Relaxed structures: Sr4Hf3TiO12

In Sr4Hf3TiO12, one O atom in 24 (site 5 of 6) was replaced by N, F or As. All runs used one cell of 40 atoms, in which the atoms and the lattice relaxed.

Sr4Hf3TiO12 (P-1), relaxed in PBEsol:
{"group": "P-1", "cell": {"a": 5.687, "b": 5.697, "c": 8.06, "alpha": 89.95, "beta": 89.96, "gamma": 89.93}, "sites": [["Hf", "1a", 0, 0, 0], ["Hf", "1b", 0, 0, 0.5], ["Hf", "1e", 0.5, 0.5, 0], ["O", "2i", 0.0649, 0.985, 0.2509], ["O", "2i", 0.2047, 0.7043, 0.9655], ["O", "2i", 0.2393, 0.7258, 0.5318], ["O", "2i", 0.274, 0.2387, 0.5297], ["O", "2i", 0.2959, 0.2047, 0.9683], ["O", "2i", 0.4409, 0.4909, 0.258], ["Sr", "2i", 0.003, 0.4793, 0.7425], ["Sr", "2i", 0.4968, 0.9764, 0.743], ["Ti", "1h", 0.5, 0.5, 0.5]]}

N substituting for O (site 5 of 6) in Sr4Hf3TiO12 (P-1), 1 in 24, spin-polarized, relaxed in PBEsol:
40
Lattice="-5.7253 5.7325 -0.0014 5.6658 5.6689 -0.0091 0.0324 -5.6989 -8.076" pbc="T T T"
Hf 0.009 0.02 -8.073
Hf -2.85 2.867 -8.073
O -1.728 1.143 -7.865
O 3.909 1.057 -7.852
O 1.105 1.752 -7.851
O 1.157 -3.993 -7.829
O 0.055 -0.343 -6.054
O -0.072 5.399 -6.053
Sr -0.051 -2.84 -5.953
Sr -2.952 -0.012 -6.002
Sr 2.773 -0.029 -5.954
Sr -0.124 2.877 -5.998
O 2.976 3.103 -5.991
O -2.789 3.193 -6.008
O -1.554 1.392 -4.316
O -4.329 1.582 -4.297
O 1.369 1.552 -4.286
O 4.14 1.35 -4.205
Hf 0.011 0.01 -4.031
Ti -2.828 2.837 -4.022
Ti 2.859 2.825 -4.05
Hf -0.015 5.706 -4.044
O 1.526 4.321 -3.873
O 4.305 4.134 -3.795
O -1.395 4.161 -3.789
O -4.174 4.357 -3.804
O -2.893 2.495 -2.109
O 2.742 2.542 -2.084
Sr 0.135 2.892 -2.095
Sr 2.922 5.643 -2.094
Sr -2.751 5.719 -2.102
Sr 0.117 8.566 -2.093
O -0.128 0.419 -2.039
O -0.046 6.04 -2.029
O -1.2 4.031 -0.283
O -1.172 9.686 -0.271
N -4.065 4.529 -0.218
O 1.663 4.532 -0.229
Hf -0.041 0.04 -0.009
Hf 2.838 8.498 -0.01

F substituting for O (site 5 of 6) in Sr4Hf3TiO12 (P-1), 1 in 24, spin-polarized, relaxed in PBEsol:
40
Lattice="-5.6941 5.6877 0.0041 5.7211 5.7108 0.0014 -0.0145 -5.7089 -8.0778" pbc="T T T"
O 1.105 -4.003 -8.065
Hf 5.603 0.057 -8.042
Hf 2.907 2.754 -8.045
O -1.736 1.102 -7.81
O 3.953 1.098 -7.687
O 0.228 -0.205 -6.05
O 0.346 5.394 -6.085
Sr -0.004 2.824 -5.977
O -3.025 3.049 -6.006
O 2.62 3.124 -6.039
Sr 0.046 -2.8 -5.949
Sr 2.763 -0.099 -5.852
Sr -2.841 -0.008 -5.889
O 4.287 1.485 -4.369
O -1.421 1.481 -4.288
O -4.209 1.404 -4.055
Ti 2.857 2.863 -4.061
Hf 0.023 5.691 -4.072
Hf -0.001 0.005 -4.01
O 1.505 1.412 -4.036
Ti -2.842 2.838 -4.009
O -1.483 4.285 -4.029
O 4.229 4.29 -4.041
O -4.266 4.208 -3.742
O 1.442 4.215 -3.735
Sr 2.865 5.704 -2.19
Sr -2.752 5.791 -2.195
O 3.065 2.635 -2.077
Sr 0.029 2.875 -2.099
Sr -0.02 8.514 -2.121
O -0.249 0.212 -1.985
O -2.661 2.61 -2.029
O -0.218 5.923 -2.039
F -3.962 4.579 -0.369
O 1.713 4.556 -0.298
O -1.144 3.97 -0.002
Hf 0.011 5.708 -0.006
O 1.115 7.478 -0.006
Hf -2.828 8.542 0.002
O -1.06 9.65 -0.011

As substituting for O (site 5 of 6) in Sr4Hf3TiO12 (P-1), 1 in 24, spin-polarized, relaxed in PBEsol:
40
Lattice="-5.9475 5.9192 -0.0066 5.661 5.6282 -0.0007 0.1361 -5.7742 -8.1153" pbc="T T T"
O 1.098 -3.959 -8.075
Hf 0.004 -0.073 -8.113
O 3.624 0.679 -8.116
O -1.811 1.161 -8.115
O 1.077 1.697 -8.051
Hf 3.038 2.554 -8.11
O -0.06 -0.087 -6.051
Sr -0.037 2.863 -6.138
O -0.584 6.088 -6.066
Sr 2.83 -0.195 -5.953
O 3.108 2.581 -5.998
O -3.03 3.062 -6.039
Sr 0.226 -2.862 -5.938
Sr -2.709 0.201 -5.815
O -1.361 1.741 -4.275
O 1.198 4.222 -4.273
O -4.216 1.495 -4.167
O 1.607 1.331 -4.071
Ti 2.999 2.756 -4.115
Hf -0.094 5.766 -4.139
Hf 0.051 -0.008 -3.983
Ti -2.818 2.898 -4.002
O 4.009 4.388 -4.021
O -1.781 4.521 -3.997
O -4.605 4.366 -3.86
O -1.493 7.518 -3.844
Sr -2.861 6.025 -2.296
Sr 0.09 2.923 -2.181
Sr 2.699 5.573 -2.153
O -0.381 0.408 -2.059
O -2.834 2.644 -2.126
O 2.69 2.84 -2.093
O -0.112 5.797 -2.064
Sr -0.068 8.573 -1.995
O -1.114 3.858 -0.07
O -1.37 9.792 -0.07
Hf 2.811 2.799 -0.003
O 1.583 4.535 -0.002
As -4.132 4.786 -0.005
Hf 5.38 5.838 -0.006
